Relaxed structures: MnGa6

One point defect at a time was put into MnGa6: Mn vacancy; Ga vacancy (site 2 of 3). The perfect cell has 28 atoms. Its lattice was held, and the atoms relaxed.

MnGa6 (Cmcm), relaxed in PBEsol:
{"group": "Cmcm", "cell": {"a": 7.469, "b": 6.452, "c": 8.88}, "sites": [["Ga", "8e", 0.1729, 0, 0], ["Ga", "8f", 0, 0.3734, 0.1022], ["Ga", "8g", 0.1824, 0.2714, 0.75], ["Mn", "4c", 0, 0.0575, 0.25]]}

A neutral Mn vacancy in MnGa6 (Cmcm), 28-atom cell, spin-polarized, relaxed in PBEsol:
{"group": "Imm2", "cell": {"a": 7.469, "b": 17.759, "c": 6.452}, "sites": [["Ga", "4c", 0.1795, 0, 0.2611], ["Ga", "4c", 0.1833, 0.5, 0.2611], ["Ga", "4d", 0, 0.073, 0.6139], ["Ga", "4d", 0, 0.1932, 0.402], ["Ga", "4d", 0, 0.3452, 0.3437], ["Ga", "4d", 0, 0.428, 0.661], ["Ga", "8e", 0.1708, 0.1257, 0.0046], ["Ga", "8e", 0.1799, 0.3769, 0.9881], ["Ga", "8e", 0.1868, 0.2489, 0.7349], ["Mn", "2a", 0, 0, 0.9376], ["Mn", "4d", 0, 0.251, 0.0618]]}

A neutral Ga vacancy (site 2 of 3) in MnGa6 (Cmcm), 28-atom cell, spin-polarized, relaxed in PBEsol:
27
Lattice="0 6.4525 0 -7.4694 0 0 3.7347 -3.2262 8.8795" pbc="T T T"
Ga -4.987 3.336 0.028
Ga -2.482 3.336 0.028
Ga 0 2.432 0.914
Ga -6.038 4.732 2.15
Ga -1.431 4.732 2.15
Mn 0 0.37 2.219
Ga -5.118 1.442 2.18
Ga -2.351 1.442 2.18
Mn -3.735 3.528 2.256
Ga -3.735 -0.686 3.153
Ga 0 2.477 3.525
Ga -5.008 3.228 4.434
Ga -2.461 3.228 4.434
Ga -1.275 -0.015 4.451
Ga 1.275 -0.015 4.451
Ga -3.735 0.73 5.284
Ga 0 3.943 5.552
Mn -3.735 2.847 6.647
Ga -2.336 -1.486 6.696
Ga 2.336 -1.486 6.696
Mn 0 -0.365 6.683
Ga -1.369 1.76 6.662
Ga 1.369 1.76 6.662
Ga -3.735 0.767 7.905
Ga 0 -2.465 8.308
Ga -2.421 3.208 8.876
Ga 2.421 3.208 8.876
